Relaxed structures: PbSn2ZnS4

In PbSn2ZnS4, every S atom was replaced by Se or Te. Each began in the structure of PbSn2ZnS4, and the atoms and the lattice relaxed within its symmetry.

PbSn2ZnS4 (Pmm2), unstable to distortion according to a learned potential, relaxed in PBEsol (GPAW):
{"group": "Pmm2", "cell": {"a": 3.912, "b": 5.668, "c": 8.229}, "sites": [["Pb", "1a", 0, 0, 0.0027], ["S", "1b", 0, 0.5, 0.0656], ["S", "1b", 0, 0.5, 0.4983], ["S", "1c", 0.5, 0, 0.2575], ["S", "1c", 0.5, 0, 0.7371], ["Sn", "1a", 0, 0, 0.4891], ["Sn", "1d", 0.5, 0.5, 0.7266], ["Zn", "1d", 0.5, 0.5, 0.2232]]}

PbSn2ZnS4 (Pmm2), unstable to distortion according to a learned potential, relaxed in LDA (VASP):
{"group": "Pmm2", "cell": {"a": 3.88, "b": 5.627, "c": 8.159}, "sites": [["Pb", "1a", 0, 0, 0.0021], ["S", "1b", 0, 0.5, 0.0658], ["S", "1b", 0, 0.5, 0.4966], ["S", "1c", 0.5, 0, 0.2575], ["S", "1c", 0.5, 0, 0.737], ["Sn", "1a", 0, 0, 0.4887], ["Sn", "1d", 0.5, 0.5, 0.7276], ["Zn", "1d", 0.5, 0.5, 0.2248]]}

PbSn2ZnSe4 (Pmm2), unstable to distortion according to a learned potential, relaxed in PBEsol (GPAW):
{"group": "Pmm2", "cell": {"a": 4.075, "b": 5.89, "c": 8.429}, "sites": [["Pb", "1a", 0, 0, 0.0031], ["Se", "1b", 0, 0.5, 0.0523], ["Se", "1b", 0, 0.5, 0.4918], ["Se", "1c", 0.5, 0, 0.2598], ["Se", "1c", 0.5, 0, 0.7437], ["Sn", "1a", 0, 0, 0.4928], ["Sn", "1d", 0.5, 0.5, 0.7305], ["Zn", "1d", 0.5, 0.5, 0.2259]]}

PbSn2ZnTe4 (Pmm2), unstable to distortion according to a learned potential, relaxed in PBEsol (GPAW):
{"group": "Pmm2", "cell": {"a": 4.328, "b": 6.243, "c": 8.765}, "sites": [["Pb", "1a", 0, 0, 0.0015], ["Sn", "1a", 0, 0, 0.4956], ["Sn", "1d", 0.5, 0.5, 0.7404], ["Te", "1b", 0, 0.5, 0.037], ["Te", "1b", 0, 0.5, 0.4873], ["Te", "1c", 0.5, 0, 0.2588], ["Te", "1c", 0.5, 0, 0.7445], ["Zn", "1d", 0.5, 0.5, 0.2348]]}

PbSn2ZnTe4 (Pmm2), unstable to distortion according to a learned potential, relaxed in LDA (VASP):
{"group": "Pmm2", "cell": {"a": 4.289, "b": 6.211, "c": 8.714}, "sites": [["Pb", "1a", 0, 0, 0.0011], ["Sn", "1a", 0, 0, 0.4949], ["Sn", "1d", 0.5, 0.5, 0.7427], ["Te", "1b", 0, 0.5, 0.0362], ["Te", "1b", 0, 0.5, 0.4851], ["Te", "1c", 0.5, 0, 0.2575], ["Te", "1c", 0.5, 0, 0.7437], ["Zn", "1d", 0.5, 0.5, 0.2388]]}

PbSn2ZnSe4 (Pmm2), held on the lattice of PbSn2ZnS4, relaxed in r2SCAN (VASP) (doubtful: a control may not isolate what it is meant to, or may not be quite as described):
{"group": "Pmm2", "cell": {"a": 3.978, "b": 5.747, "c": 8.64}, "sites": [["Pb", "1a", 0, 0, 0.9986], ["Se", "1b", 0, 0.5, 0.0593], ["Se", "1b", 0, 0.5, 0.494], ["Se", "1c", 0.5, 0, 0.2611], ["Se", "1c", 0.5, 0, 0.7417], ["Sn", "1a", 0, 0, 0.4887], ["Sn", "1d", 0.5, 0.5, 0.7281], ["Zn", "1d", 0.5, 0.5, 0.2285]]}

PbSn2ZnSe4 (Pmm2), held on the lattice of PbSn2ZnS4, relaxed in PBEsol (GPAW):
{"group": "Pmm2", "cell": {"a": 3.916, "b": 5.675, "c": 8.224}, "sites": [["Pb", "1a", 0, 0, 0.9972], ["Se", "1b", 0, 0.5, 0.0437], ["Se", "1b", 0, 0.5, 0.4787], ["Se", "1c", 0.5, 0, 0.2534], ["Se", "1c", 0.5, 0, 0.7351], ["Sn", "1a", 0, 0, 0.488], ["Sn", "1d", 0.5, 0.5, 0.7519], ["Zn", "1d", 0.5, 0.5, 0.252]]}
